Relaxed structures: Ti2MoPd

In Ti2MoPd, one Mo atom in 8 was replaced by Cr, Hf or W. All runs used one cell of 32 atoms, in which the atoms and the lattice relaxed.

Ti2MoPd (P4/mmm), relaxed in r2SCAN+rVV10:
{"group": "P4/mmm", "cell": {"a": 3.156, "c": 6.217}, "sites": [["Mo", "1c", 0.5, 0.5, 0], ["Pd", "1d", 0.5, 0.5, 0.5], ["Ti", "2g", 0, 0, 0.2387]]}

Ti2MoPd (P4/mmm), relaxed in HISS:
{"group": "P4/mmm", "cell": {"a": 3.152, "c": 6.246}, "sites": [["Mo", "1c", 0.5, 0.5, 0], ["Pd", "1d", 0.5, 0.5, 0.5], ["Ti", "2g", 0, 0, 0.2354]]}

Cr substituting for Mo in Ti2MoPd (P4/mmm), 1 in 8, relaxed in r2SCAN:
{"group": "I4/mmm", "cell": {"a": 8.921, "c": 12.465}, "sites": [["Cr", "2a", 0, 0, 0], ["Mo", "2b", 0, 0, 0.5], ["Mo", "4c", 0, 0.5, 0], ["Mo", "8h", 0.2484, 0.2484, 0], ["Pd", "4d", 0, 0.5, 0.25], ["Pd", "4e", 0, 0, 0.2491], ["Pd", "8f", 0.25, 0.25, 0.25], ["Ti", "16n", 0, 0.2464, 0.1181], ["Ti", "16n", 0, 0.251, 0.3809]]}

Cr substituting for Mo in Ti2MoPd (P4/mmm), 1 in 8, relaxed in PBEsol:
{"group": "I4/mmm", "cell": {"a": 8.856, "c": 12.348}, "sites": [["Cr", "2a", 0, 0, 0], ["Mo", "2b", 0, 0, 0.5], ["Mo", "4c", 0, 0.5, 0], ["Mo", "8h", 0.2483, 0.2483, 0], ["Pd", "4d", 0, 0.5, 0.25], ["Pd", "4e", 0, 0, 0.2492], ["Pd", "8f", 0.25, 0.25, 0.25], ["Ti", "16n", 0, 0.2466, 0.1183], ["Ti", "16n", 0, 0.2509, 0.3808]]}

Cr substituting for Mo in Ti2MoPd (P4/mmm), 1 in 8, relaxed in r2SCAN+rVV10:
{"group": "I4/mmm", "cell": {"a": 8.895, "c": 12.421}, "sites": [["Cr", "2a", 0, 0, 0], ["Mo", "2b", 0, 0, 0.5], ["Mo", "4c", 0, 0.5, 0], ["Mo", "8h", 0.2484, 0.2484, 0], ["Pd", "4d", 0, 0.5, 0.25], ["Pd", "4e", 0, 0, 0.2491], ["Pd", "8f", 0.25, 0.25, 0.25], ["Ti", "16n", 0, 0.2464, 0.1184], ["Ti", "16n", 0, 0.251, 0.3807]]}

Cr substituting for Mo in Ti2MoPd (P4/mmm), 1 in 8, relaxed in HISS:
{"group": "I4/mmm", "cell": {"a": 8.884, "c": 12.483}, "sites": [["Cr", "2a", 0, 0, 0], ["Mo", "2b", 0, 0, 0.5], ["Mo", "4c", 0, 0.5, 0], ["Mo", "8h", 0.249, 0.249, 0], ["Pd", "4d", 0, 0.5, 0.25], ["Pd", "4e", 0, 0, 0.2493], ["Pd", "8f", 0.25, 0.25, 0.25], ["Ti", "16n", 0, 0.2456, 0.1164], ["Ti", "16n", 0, 0.2513, 0.3821]]}

Cr substituting for Mo in Ti2MoPd (P4/mmm), 1 in 8, relaxed in HSE06:
{"group": "I4/mmm", "cell": {"a": 8.899, "c": 12.473}, "sites": [["Cr", "2a", 0, 0, 0], ["Mo", "2b", 0, 0, 0.5], ["Mo", "4c", 0, 0.5, 0], ["Mo", "8h", 0.2487, 0.2487, 0], ["Pd", "4d", 0, 0.5, 0.25], ["Pd", "4e", 0, 0, 0.249], ["Pd", "8f", 0.25, 0.25, 0.25], ["Ti", "16n", 0, 0.2459, 0.1168], ["Ti", "16n", 0, 0.2511, 0.382]]}

Hf substituting for Mo in Ti2MoPd (P4/mmm), 1 in 8, relaxed in r2SCAN:
{"group": "I4/mmm", "cell": {"a": 8.996, "c": 12.532}, "sites": [["Hf", "2a", 0, 0, 0], ["Mo", "2b", 0, 0, 0.5], ["Mo", "4c", 0, 0.5, 0], ["Mo", "8h", 0.2463, 0.2463, 0], ["Pd", "4d", 0, 0.5, 0.25], ["Pd", "4e", 0, 0, 0.2485], ["Pd", "8f", 0.25, 0.25, 0.25], ["Ti", "16n", 0, 0.2473, 0.3811], ["Ti", "16n", 0, 0.2615, 0.1229]]}

Hf substituting for Mo in Ti2MoPd (P4/mmm), 1 in 8, relaxed in PBEsol:
{"group": "I4/mmm", "cell": {"a": 8.926, "c": 12.413}, "sites": [["Hf", "2a", 0, 0, 0], ["Mo", "2b", 0, 0, 0.5], ["Mo", "4c", 0, 0.5, 0], ["Mo", "8h", 0.2473, 0.2473, 0], ["Pd", "4d", 0, 0.5, 0.25], ["Pd", "4e", 0, 0, 0.2487], ["Pd", "8f", 0.25, 0.25, 0.25], ["Ti", "16n", 0, 0.2475, 0.381], ["Ti", "16n", 0, 0.2605, 0.1227]]}

Hf substituting for Mo in Ti2MoPd (P4/mmm), 1 in 8, relaxed in r2SCAN+rVV10:
{"group": "I4/mmm", "cell": {"a": 8.968, "c": 12.49}, "sites": [["Hf", "2a", 0, 0, 0], ["Mo", "2b", 0, 0, 0.5], ["Mo", "4c", 0, 0.5, 0], ["Mo", "8h", 0.2464, 0.2464, 0], ["Pd", "4d", 0, 0.5, 0.25], ["Pd", "4e", 0, 0, 0.2484], ["Pd", "8f", 0.25, 0.25, 0.25], ["Ti", "16n", 0, 0.2474, 0.3809], ["Ti", "16n", 0, 0.2613, 0.1231]]}

Hf substituting for Mo in Ti2MoPd (P4/mmm), 1 in 8, relaxed in HISS:
{"group": "I4/mmm", "cell": {"a": 8.976, "c": 12.522}, "sites": [["Hf", "2a", 0, 0, 0], ["Mo", "2b", 0, 0, 0.5], ["Mo", "4c", 0, 0.5, 0], ["Mo", "8h", 0.2441, 0.2441, 0], ["Pd", "4d", 0, 0.5, 0.25], ["Pd", "4e", 0, 0, 0.2488], ["Pd", "8f", 0.25, 0.25, 0.25], ["Ti", "16n", 0, 0.2469, 0.3817], ["Ti", "16n", 0, 0.2638, 0.1223]]}

Hf substituting for Mo in Ti2MoPd (P4/mmm), 1 in 8, relaxed in HSE06:
{"group": "I4/mmm", "cell": {"a": 8.983, "c": 12.529}, "sites": [["Hf", "2a", 0, 0, 0], ["Mo", "2b", 0, 0, 0.5], ["Mo", "4c", 0, 0.5, 0], ["Mo", "8h", 0.245, 0.245, 0], ["Pd", "4d", 0, 0.5, 0.25], ["Pd", "4e", 0, 0, 0.2488], ["Pd", "8f", 0.25, 0.25, 0.25], ["Ti", "16n", 0, 0.2469, 0.3817], ["Ti", "16n", 0, 0.2632, 0.1224]]}

W substituting for Mo in Ti2MoPd (P4/mmm), 1 in 8, relaxed in r2SCAN:
{"group": "I4/mmm", "cell": {"a": 8.954, "c": 12.485}, "sites": [["Mo", "2b", 0, 0, 0.5], ["Mo", "4c", 0, 0.5, 0], ["Mo", "8h", 0.2496, 0.2496, 0], ["Pd", "4d", 0, 0.5, 0.25], ["Pd", "4e", 0, 0, 0.2498], ["Pd", "8f", 0.25, 0.25, 0.25], ["Ti", "16n", 0, 0.2498, 0.381], ["Ti", "16n", 0, 0.2506, 0.1195], ["W", "2a", 0, 0, 0]]}

W substituting for Mo in Ti2MoPd (P4/mmm), 1 in 8, relaxed in PBEsol:
{"group": "I4/mmm", "cell": {"a": 8.89, "c": 12.366}, "sites": [["Mo", "2b", 0, 0, 0.5], ["Mo", "4c", 0, 0.5, 0], ["Mo", "8h", 0.2497, 0.2497, 0], ["Pd", "4d", 0, 0.5, 0.25], ["Pd", "4e", 0, 0, 0.2498], ["Pd", "8f", 0.25, 0.25, 0.25], ["Ti", "16n", 0, 0.2498, 0.3808], ["Ti", "16n", 0, 0.2507, 0.1196], ["W", "2a", 0, 0, 0]]}

W substituting for Mo in Ti2MoPd (P4/mmm), 1 in 8, relaxed in r2SCAN+rVV10:
{"group": "I4/mmm", "cell": {"a": 8.927, "c": 12.442}, "sites": [["Mo", "2b", 0, 0, 0.5], ["Mo", "4c", 0, 0.5, 0], ["Mo", "8h", 0.2496, 0.2496, 0], ["Pd", "4d", 0, 0.5, 0.25], ["Pd", "4e", 0, 0, 0.2498], ["Pd", "8f", 0.25, 0.25, 0.25], ["Ti", "16n", 0, 0.2498, 0.3808], ["Ti", "16n", 0, 0.2506, 0.1197], ["W", "2a", 0, 0, 0]]}

W substituting for Mo in Ti2MoPd (P4/mmm), 1 in 8, relaxed in HISS:
{"group": "I4/mmm", "cell": {"a": 8.918, "c": 12.498}, "sites": [["Mo", "2b", 0, 0, 0.5], ["Mo", "4c", 0, 0.5, 0], ["Mo", "8h", 0.2495, 0.2495, 0], ["Pd", "4d", 0, 0.5, 0.25], ["Pd", "4e", 0, 0, 0.2497], ["Pd", "8f", 0.25, 0.25, 0.25], ["Ti", "16n", 0, 0.2498, 0.3825], ["Ti", "16n", 0, 0.2509, 0.1183], ["W", "2a", 0, 0, 0]]}

W substituting for Mo in Ti2MoPd (P4/mmm), 1 in 8, relaxed in HSE06:
{"group": "I4/mmm", "cell": {"a": 8.933, "c": 12.492}, "sites": [["Mo", "2b", 0, 0, 0.5], ["Mo", "4c", 0, 0.5, 0], ["Mo", "8h", 0.2496, 0.2496, 0], ["Pd", "4d", 0, 0.5, 0.25], ["Pd", "4e", 0, 0, 0.2498], ["Pd", "8f", 0.25, 0.25, 0.25], ["Ti", "16n", 0, 0.2498, 0.3821], ["Ti", "16n", 0, 0.2508, 0.1185], ["W", "2a", 0, 0, 0]]}
